Tetragonal NbRe2Ag from first principles

This crystal was derived from NbMo2Ag (P4/mmm; itself made from Mo by substitution) by replacing Mo by Re.

Method
We optimised the atoms and lattice with plane-wave PBEsol, keeping the symmetry. For comparison we relaxed it with the machine-learned potential PET-OMAD-S.

Computing times, on virtual CPUs of a shared Intel Xeon (Granite Rapids) server
Method | k-points | One run
PBEsol | 12×12×7 | 26 s on 1 CPU
r2SCAN | 12×12×7 | 2 min on 1 CPU
PET-OMAD-S | n/a | under 1 s on 1 CPU
One run is the wall time to compute the 4-atom cell from scratch, at fixed geometry with those k-points, plus any analysis of its bands, orbitals and charges, which differs between methods.

A machine-learned potential finds that this structure, once disturbed, distorts and gains at least 65 meV per atom. The plasma energy is the unscreened one, from the bands' slopes on the Fermi surface, which was sampled on a fine grid of its own, and not on the k-mesh. It is not the plasmon's energy, which is shifted by transitions between bands. Among metals that have been measured, Drude fits to optical data mostly come within 10% of such values for simple and noble metals. They are up to about 40% lower for transition metals and their compounds, and lower still for strongly correlated ones. The mean over directions is a root mean square. Spin-orbit coupling can matter with Re: in tests on metals with 5d elements, it lowered the plasma energy by 5% typically and 17% at most. The product ρλ of resistivity and mean free path follows from the Fermi surface alone, which was sampled on a fine grid of its own, and not on the k-mesh. It assumes one mean free path λ for all electrons, and gives neither ρ nor λ by itself. The smaller it is, the less resistivity a thin film's or wire's surfaces add. As a guide to real films it is rough: among metals that have been measured, fits to resistivity against thickness match it for some, and are larger for most, at times tenfold. The mean over directions is a harmonic one. Spin-orbit coupling can matter with Re: in tests on W and Pt, it raised ρλ by 10 to 25%.

Properties
Method | Formation energy (eV/atom) | Volume per atom (Å³) | Drude plasma energy (mean over directions), in eV | Resistivity times mean free path, ρλ (mean over directions), in 10⁻¹⁶ Ω m²
PBEsol | 0.450 | 15.82 | 5.30 | 8.97
PET-OMAD-S | 0.459 | 15.65 | n/a | n/a

It has no band gap in PBEsol, and the states at the Fermi level are mainly Re d.

Stability
At 0 K, PBEsol finds no imaginary vibration at the zone centre, though PET-OMAD-S finds it unstable, with imaginary vibration in a supercell of 16 atoms (down to 60i cm⁻¹). In PBEsol it is unstable against its elements.

Structure
The crystal is tetragonal (P4/mmm). Its primitive cell in JSON:
{"lattice_angstrom": [[3.3149, 0.0, 0.0], [0.0, 3.3149, 0.0], [0.0, 0.0, 5.7597]], "species": ["Nb", "Re", "Re", "Ag"], "fractional": [[0.0, 0.0, 0.0], [0.5, 0.5, 0.2343], [0.5, 0.5, 0.7657], [0.0, 0.0, 0.5]]}